Monoclinic Bi2Sb2P3Br3 from first principles

Bi2Sb2P3Br3 was built from Bi2Sb2P3I3 (Cm; itself made from Sb2Te3 by substitution) by replacing I by Br.

We optimised the atoms and lattice with plane-wave PBEsol in VASP, keeping the symmetry. For comparison we relaxed it with the machine-learned potential PET-OMAD-S.

Computing times, on virtual CPUs of a shared server
Method | k-points | One run
PBEsol (VASP) | 8×5×8 | 2.7 min on 6 CPUs
r2SCAN (VASP) | 8×5×8 | 5.3 min on 4 CPUs
PET-OMAD-S | n/a | under 1 s on 1 CPU
One run is the wall time to compute the 10-atom cell from scratch, at fixed geometry with those k-points, plus any analysis of its bands, orbitals and charges, which differs between methods.

A machine-learned potential finds that this structure, once disturbed, distorts and gains at least 14 meV per atom. The density of states is a broadened average over interpolated bands, and can be 20% or more from the value at the Fermi level itself. The formation energy's elemental references include the Br2 molecule and orthorhombic P.

The crystal is monoclinic (Cm). Its primitive cell in fractional coordinates:
a, b, c = 3.803, 7.274, 10.73 Å; α, β, γ = 82.42°, 100.21°, 90°
P 0.1394 0.2574 0.2787
P 0.9928 0.1285 0.9855
P 0.8739 0.7268 0.7478
Sb 0.5803 0.0844 0.1606
Sb 0.1265 0.6239 0.253
Br 0.2469 0.1559 0.4938
Br 0.7248 0.6167 0.4496
Br 0.5297 0.5946 0.0593
Bi 0.8847 0.3648 0.7694
Bi 0.4012 0.9471 0.8023

At 0 K, PET-OMAD-S finds a vibration that is very soft or unstable.

Property | Method and value
Formation energy (eV/atom) | PBEsol gives −0.014, PET-OMAD-S gives 0.008
Volume per atom (Å³) | PBEsol gives 28.95, PET-OMAD-S gives 28.91
Density of states at E_F (states/eV per atom) | PBEsol gives 0.28

It has no band gap in PBEsol.